Crystal record: Ba4H3FCl4 (I-42m)

This crystal was derived from PbFCl (P4/nmm) by replacing Pb by Ba, then replacing 75% of the F by H in an ordered pattern.

We optimised the atoms and lattice with plane-wave PBE in GPAW, keeping the symmetry. We then ran the hybrid PBE0@PBE (GPAW) on the result. For comparison we relaxed it with the machine-learned potential PET-MAD-S 1.6.

Computing times, on virtual CPUs of a shared server
Method | k-points | One run
PBE (GPAW) | 4×4×4 | 4.1 min on 2 CPUs
PBE0@PBE (GPAW) | 2×2×2 | 2 min on 2 CPUs
PET-MAD-S 1.6 | n/a | under 1 s on 1 CPU
One run is the wall time to compute the 12-atom cell from scratch, at fixed geometry with those k-points, plus any analysis of its bands, orbitals and charges, which differs between methods.

The crystal is tetragonal (I-42m). Its primitive cell in POSCAR format:
Ba4H3FCl4
1.0
0 0 -6.2688
6.2688 0 0
-3.1344 -7.2984 3.1344
H F Cl Ba
3 1 4 4
Direct
0 0.5 0
0.5 0 0
0 0 0
0.5 0.5 0
0.4206 0.9272 0.3477
0.9272 0.4206 0.3477
0.0728 0.0728 0.6523
0.5794 0.5794 0.6523
0.8522 0.8522 0.2061
0.3539 0.3539 0.2061
0.6461 0.1478 0.7939
0.1478 0.6461 0.7939

At 0 K, PET-MAD-S 1.6 finds no imaginary vibration in a supercell of 48 atoms.

Band gap (eV): PBE gives 3.77, PBE0@PBE gives 5.63
Formation energy (eV/atom): PBE gives −2.027, PET-MAD-S 1.6 gives −2.320
Volume per atom (Å³): PBE gives 23.90, PET-MAD-S 1.6 gives 23.30
Bulk modulus (GPa): PET-MAD-S 1.6 gives 37
Harmonic-mean electron mass (m_e): PBE gives 0.596
Harmonic-mean hole mass (m_e): PBE gives 1.53

In PBE the gap is direct in this ordered cell; the valence edge is mainly Cl p and H s; the conduction edge is mainly Ba d.